Tetragonal SrAu2Se4 from first principles

This crystal was built from SrAu2O4 (I41/a) by replacing O by Se.

Method
Quantum ESPRESSO relaxed the cell in LDA, with GBRV 1.5 ultrasoft LDA pseudopotentials, cutoffs of 40 Ry for the orbitals and 320 Ry for the density, and Gaussian smearing of 0.02 eV. That geometry also served for the hybrid HSE06@PBE (GPAW). A copy was also relaxed with the machine-learned potential SevenNet-0.

Computing times, on virtual CPUs of a shared server
Method | k-points | One run
LDA (Quantum ESPRESSO) | 5×5×5 | 2.7 min on 6 CPUs
LAK (VASP) | 5×5×5 | not given
HSE06@PBE (GPAW) | 3×3×3 | not given
SevenNet-0 | n/a | under 1 s on 1 CPU
One run is the wall time to compute the 14-atom cell from scratch, at fixed geometry with those k-points, plus any analysis of its bands, orbitals and charges, which differs between methods.

In LDA, the valence edge lies off the points of symmetry and was only roughly located, which at times puts the hole mass 10% or more off.

Structure
The crystal is tetragonal (I41/a). Its primitive cell in extended XYZ format, in Å:
14
Lattice="-3.6817 3.6817 6.2502 3.6817 -3.6817 6.2502 3.6817 3.6817 -6.2502" pbc="T T T"
Se 1.543 -1.062 2.475
Se -1.062 2.139 5.6
Se 4.744 1.543 -0.65
Se 5.821 1.062 2.475
Se 2.139 1.062 6.9
Se 4.744 -2.139 3.775
Se 1.543 2.62 0.65
Se 2.62 2.139 3.775
Sr 0 3.682 3.125
Sr 0 0 0
Au 3.682 1.841 1.563
Au 1.841 3.682 -1.563
Au 0 1.841 7.813
Au 1.841 0 4.688

Stability
At 0 K, SevenNet-0 finds no imaginary vibration at the zone centre.

Properties
Property | Method and value
Band gap (eV) | LDA gives 0.34, HSE06@PBE gives 0.95
Formation energy (eV/atom) | LDA gives −0.618, SevenNet-0 gives −0.624
Volume per atom (Å³) | LDA gives 24.21, SevenNet-0 gives 27.39
Bulk modulus (GPa) | SevenNet-0 gives 37
Harmonic-mean electron mass (m_e) | LDA gives 0.626
Harmonic-mean hole mass (m_e) | LDA gives 1.08

In LDA the gap is indirect; the valence edge is mainly Se p; the conduction edge is mainly Se p and Au d.